Computed properties of CoNi3Al2 (P2/m)

This crystal was derived from CoNi3Cu2 (P2/m; itself made from Cu by substitution) by replacing Cu by Al.

r2SCAN: meta-GGA DFT (our DFT code), gave the structure
HSE06: hybrid DFT (our DFT code), relaxed for itself
PBEsol: plane-wave DFT (our DFT code), relaxed for itself

Computing times, on virtual CPUs of a shared AMD EPYC server
Method | k-points | One run
r2SCAN (our DFT code) | 9×15×6 | 2.4 min on 1 CPU
PBEsol (our DFT code) | 9×15×6 | 92 s on 1 CPU
MS-B86bl (VASP) | 9×15×6 | not given
HSE06 (our DFT code) | 7×12×5 | 90 s on 8 CPUs
RPA@PBEsol (VASP) | n/a | not given
PBEsol+DMFT (w2dynamics) | 12×8×6 | not given
One run is the wall time to compute the 6-atom cell from scratch, at fixed geometry with those k-points, plus any analysis of its bands, orbitals and charges, which differs between methods. The RPA's time for a cell covers about twenty starts of its program, on the primitive cell and several k-meshes, which count as one run. DMFT's k-points and times are for primitive cells, which can have fewer atoms, and one run covers its bands and all the iterations of its loop.

r2SCAN tends to overstate a metal's moments. HSE06 tends to make a metal's bands too wide and its moments too large, so a GGA is often nearer to measurement. The density of states is a broadened average over interpolated bands, and can be 20% or more from the value at the Fermi level itself. Bulk CoNi3Al2 was computed with parallel spins. At its relaxed geometry under PBEsol, one antiparallel start ends within 15 meV per magnetic atom, so the true order is left open. That test may not hold for r2SCAN, which finds much larger moments.

The crystal is monoclinic (P2/m). Its primitive cell in POSCAR format:
CoNi3Al2
1.0
4.1171 0 0.3598
0 2.722 0
0.5057 0 6.172
Co Ni Al
1 3 2
Direct
0.5 0.5 0
0 0 0
0.2917 0 0.3392
0.7083 0 0.6609
0.2015 0.5 0.6733
0.7985 0.5 0.3267

Property | r2SCAN | HSE06 | PBEsol
Formation energy (eV/atom) | −0.423 | n/a | −0.413
Spin moment per atom (μB) | 0.43 | 0.56 | 0.27
Volume per atom (Å³) | 11.45 | n/a | 11.23
Bulk modulus (GPa) | n/a | n/a | 187
Density of states at E_F (states/eV per atom) | 0.52 | 0.27 | 0.82
Shear modulus (GPa) | n/a | n/a | 75

It has no band gap in r2SCAN, and the states at the Fermi level are mainly Ni d and Co d. It has none in HSE06 either. The force field EAM has no result, as it relaxes the crystal to another structure. Dynamical mean-field theory (PBEsol+DMFT in w2dynamics; U = 7.3 eV and J = 0.88 eV on Co d; U = 8.5 eV and J = 0.93 eV on Ni d) describes the paramagnet at 600 K. Such results depend on U and J. The paramagnet is a metal whose quasiparticles are damped, so its mass enhancement is rough. It has a mass enhancement of 2.4 and unscreened d moments of up to 1.1 μB.

At 0 K, r2SCAN finds no imaginary vibration at the zone centre. The RPA's numerical error is about 5 meV per atom in a crystal with a clear gap and 15 in one without (40 in a magnetic metal), or at times three times that, so it doesn't resolve smaller differences. Its formation energies count from magnetic elements whose own energies can be 0.1 to 0.2 eV per atom off. In RPA@PBEsol (VASP), at the r2SCAN geometry and so with some strain energy, this crystal's formation energy from the elements is −0.374 eV/atom.